Magnetic moments of V2Ni2AgO8 (P21/c)

The starting structure is that of Mg2CuV2O8 (P21/c), with Mg replaced by Ni, and Cu replaced by Ag.

Method
VASP relaxed the atoms and the lattice in PBE+U, with PBE PAW potentials (O, V_pv, Ni_pv, Ag), a 520 eV cutoff, Gaussian smearing of 0.05 eV, U = 3.25 eV on V d, U = 6.2 eV on Ni d and 4×3×4 k-points along the computed cell's own vectors. r2SCAN was run once at that geometry, with no U, from the same starting spins. The spins are collinear and spin–orbit coupling is left out, so no moment has an orbital part. An atom's moment is the part within a sphere round it, so the atoms' moments needn't add up to the cell's. In a test, such moments on V to Ni lay typically 0.2 to 0.4 μB from measured ordered moments. In a test, a search of spin orders like the one below ended with antiparallel spins for three in four known antiferromagnets, and with parallel ones for seven in eight ferromagnets.

Computing times, on virtual CPUs of a shared Intel Xeon server
Method | k-points | Work | Runs | Total CPU time
PBE+U (VASP) | 4×3×4 | 1 cell of 26 atoms, relaxed | 8 | 9.3 h
r2SCAN (VASP) | 4×3×4 | 1 cell of 26 atoms, fixed geometry | 1 | 1.8 h
A total includes any relaxation, mostly from another method's geometry, and further runs for band edges, spin states, other properties or references, whose cells and meshes can differ.

The PBE+U formation energy is against the pure elements, each relaxed by the same method but with no U on V or Ni. It includes the fitted corrections of Wang et al. (2021) that the Materials Project uses: −0.687 eV for each O, −1.700 eV for each V and −2.541 eV for each Ni. In a test on known compounds, such values lay typically 0.05 eV per atom from measured enthalpies, and over 0.18 in one case of ten. It doesn't show whether the crystal is stable against other compounds.

Structure
The crystal is monoclinic (P21/c). Its 26-atom cell in fractional coordinates:
a, b, c = 6.512, 8.44, 6.382 Å; α, β, γ = 90°, 117.14°, 90°
O 0.4975 0.746 0.4975
O 0.5025 0.246 0.0025
O 0.5025 0.254 0.5025
O 0.4975 0.754 0.9975
O 0.0116 0.7733 0.2598
O 0.9884 0.2733 0.2402
O 0.9884 0.2267 0.7402
O 0.0116 0.7267 0.7598
O 0.7581 0.4954 0.4283
O 0.2419 0.9954 0.0717
O 0.2419 0.5046 0.5717
O 0.7581 0.0046 0.9283
O 0.7425 0.0062 0.3521
O 0.2575 0.5062 0.1479
O 0.2575 0.9938 0.6479
O 0.7425 0.4938 0.8521
V 0.2452 0.3835 0.3622
V 0.7548 0.8835 0.1378
V 0.7548 0.6165 0.6378
V 0.2452 0.1165 0.8622
Ni 0.7656 0.2519 0.3845
Ni 0.2344 0.7519 0.1155
Ni 0.2344 0.7481 0.6155
Ni 0.7656 0.2481 0.8845
Ag 0.5 0.5 0
Ag 0.5 0 0.5

Spin moments in μB, in the same order of atoms:
PBE+U: 0.15 0.15 0.15 0.15 0.05 0.05 0.05 0.05 0.02 0.02 0.02 0.02 0.10 0.10 0.10 0.10 0.12 0.12 0.12 0.12 1.79 1.79 1.79 1.79 0.41 0.41
r2SCAN: 0.19 0.19 0.19 0.19 0.09 0.09 0.09 0.09 0.05 0.05 0.05 0.05 0.12 0.12 0.12 0.12 0.08 0.08 0.08 0.08 1.68 1.68 1.68 1.68 0.45 0.45

Results
Property | Method and value
Net spin moment of the 26-atom cell | PBE+U gives 10.00 μB, r2SCAN gives 9.99 μB
Formation energy | PBE+U gives −1.701 eV/atom
Volume | PBE+U gives 12.01 Å³ per atom

In PBE+U the state given has parallel spins, and a gap at the computed k-points. Its spins started with sizes of 3 μB on V and 1 μB on Ni. The crystal was first relaxed from a start with parallel spins, and two other patterns of signs were then tried at that geometry. The first state is the one given. The nearest other had antiparallel spins that cancel, and lay 37 meV per atom of Ni above it. An order that wasn't tried may lie lower. The relaxation kept the symmetry of the atoms and their starting spins. Any distortions of under 0.02 Å were then averaged out.